Relaxed structures: NbSSe

A uniaxial stress strained a sheet of NbSSe in its plane, at right angles to a shortest lattice vector. Positive strain is tensile. The atoms and the rest of the lattice relaxed, so that the only stress is the imposed one.

A sheet of NbSSe, -1.5% uniaxial strain in its plane, at right angles to a shortest lattice vector, relaxed in PBE:
3
Lattice="2.9119 -1.7167 0 0 3.4334 0 0 0 16.2875" pbc="T T F"
S 1.946 0 6.531
Nb 2.905 1.717 8.038
Se 1.943 0 9.774

A sheet of NbSSe, -0.75% uniaxial strain in its plane, at right angles to a shortest lattice vector, relaxed in PBE:
3
Lattice="2.934 -1.7116 0 0 3.4231 0 0 0 16.2875" pbc="T T F"
S 1.959 0 6.534
Nb 2.931 1.712 8.038
Se 1.957 0 9.771

A sheet of NbSSe, +0.75% uniaxial strain in its plane, at right angles to a shortest lattice vector, relaxed in PBE:
3
Lattice="2.9784 -1.7023 0 0 3.4046 0 0 0 16.2875" pbc="T T F"
S 1.983 0 6.54
Nb 0.003 0 8.037
Se 1.985 0 9.766

A sheet of NbSSe, +1.5% uniaxial strain in its plane, at right angles to a shortest lattice vector, relaxed in PBE:
3
Lattice="3.0006 -1.6981 0 0 3.3963 0 0 0 16.2875" pbc="T T F"
S 1.995 0 6.543
Nb 0.006 0 8.037
Se 1.999 0 9.763

A sheet of NbSSe, +1.5% uniaxial strain in its plane, at right angles to a shortest lattice vector, other dimensions held, relaxed in PBE:
3
Lattice="3.0006 -1.7068 0 0 3.4135 0 0 0 16.2875" pbc="T T F"
S 1.997 0 6.546
Nb 0.005 0 8.036
Se 1.999 0 9.761
